Relaxed structures: KLiTe

In KLiTe, every K atom was replaced by Na or Cs. Each began in the structure of KLiTe, and the atoms and the lattice relaxed within its symmetry.

KLiTe (P4/nmm), relaxed in r2SCAN (VASP):
{"group": "P4/nmm", "origin": 2, "cell": {"a": 4.837, "c": 7.7}, "sites": [["K", "2c", 0.25, 0.25, 0.665], ["Li", "2a", 0.25, 0.75, 0], ["Te", "2c", 0.25, 0.25, 0.1986]]}

KLiTe (P4/nmm), relaxed in rSCAN (GPAW):
{"group": "P4/nmm", "origin": 2, "cell": {"a": 4.838, "c": 7.723}, "sites": [["K", "2c", 0.25, 0.25, 0.6649], ["Li", "2a", 0.25, 0.75, 0], ["Te", "2c", 0.25, 0.25, 0.1999]]}

KLiTe (P4/nmm), relaxed in mBEEF (VASP):
{"group": "P4/nmm", "origin": 2, "cell": {"a": 4.807, "c": 7.705}, "sites": [["K", "2c", 0.25, 0.25, 0.6656], ["Li", "2a", 0.25, 0.75, 0], ["Te", "2c", 0.25, 0.25, 0.1959]]}

NaLiTe (P4/nmm), relaxed in r2SCAN (VASP):
{"group": "P4/nmm", "origin": 2, "cell": {"a": 4.517, "c": 7.345}, "sites": [["Li", "2a", 0.25, 0.75, 0], ["Na", "2c", 0.25, 0.25, 0.6551], ["Te", "2c", 0.25, 0.25, 0.2263]]}

NaLiTe (P4/nmm), relaxed in PBEsol (Quantum ESPRESSO):
{"group": "P4/nmm", "origin": 2, "cell": {"a": 4.487, "c": 7.286}, "sites": [["Li", "2a", 0.25, 0.75, 0], ["Na", "2c", 0.25, 0.25, 0.6558], ["Te", "2c", 0.25, 0.25, 0.2256]]}

NaLiTe (P4/nmm), relaxed in LDA (GPAW):
{"group": "P4/nmm", "origin": 2, "cell": {"a": 4.414, "c": 7.167}, "sites": [["Li", "2a", 0.25, 0.75, 0], ["Na", "2c", 0.25, 0.25, 0.6564], ["Te", "2c", 0.25, 0.25, 0.2278]]}

NaLiTe (P4/nmm), relaxed in rSCAN (GPAW):
{"group": "P4/nmm", "origin": 2, "cell": {"a": 4.531, "c": 7.358}, "sites": [["Li", "2a", 0.25, 0.75, 0], ["Na", "2c", 0.25, 0.25, 0.6544], ["Te", "2c", 0.25, 0.25, 0.2263]]}

NaLiTe (P4/nmm), relaxed in mBEEF (VASP):
{"group": "P4/nmm", "origin": 2, "cell": {"a": 4.477, "c": 7.222}, "sites": [["Li", "2a", 0.25, 0.75, 0], ["Na", "2c", 0.25, 0.25, 0.66], ["Te", "2c", 0.25, 0.25, 0.2262]]}

CsLiTe (P4/nmm), relaxed in r2SCAN (VASP):
{"group": "P4/nmm", "origin": 2, "cell": {"a": 5.061, "c": 8.317}, "sites": [["Cs", "2c", 0.25, 0.25, 0.6597], ["Li", "2a", 0.25, 0.75, 0], ["Te", "2c", 0.25, 0.25, 0.1733]]}

CsLiTe (P4/nmm), relaxed in PBEsol (Quantum ESPRESSO):
{"group": "P4/nmm", "origin": 2, "cell": {"a": 4.979, "c": 8.175}, "sites": [["Cs", "2c", 0.25, 0.25, 0.6613], ["Li", "2a", 0.25, 0.75, 0], ["Te", "2c", 0.25, 0.25, 0.1755]]}

CsLiTe (P4/nmm), relaxed in LDA (GPAW):
{"group": "P4/nmm", "origin": 2, "cell": {"a": 4.896, "c": 8.044}, "sites": [["Cs", "2c", 0.25, 0.25, 0.6573], ["Li", "2a", 0.25, 0.75, 0], ["Te", "2c", 0.25, 0.25, 0.1763]]}

CsLiTe (P4/nmm), relaxed in rSCAN (GPAW):
{"group": "P4/nmm", "origin": 2, "cell": {"a": 5.072, "c": 8.343}, "sites": [["Cs", "2c", 0.25, 0.25, 0.6604], ["Li", "2a", 0.25, 0.75, 0], ["Te", "2c", 0.25, 0.25, 0.1742]]}
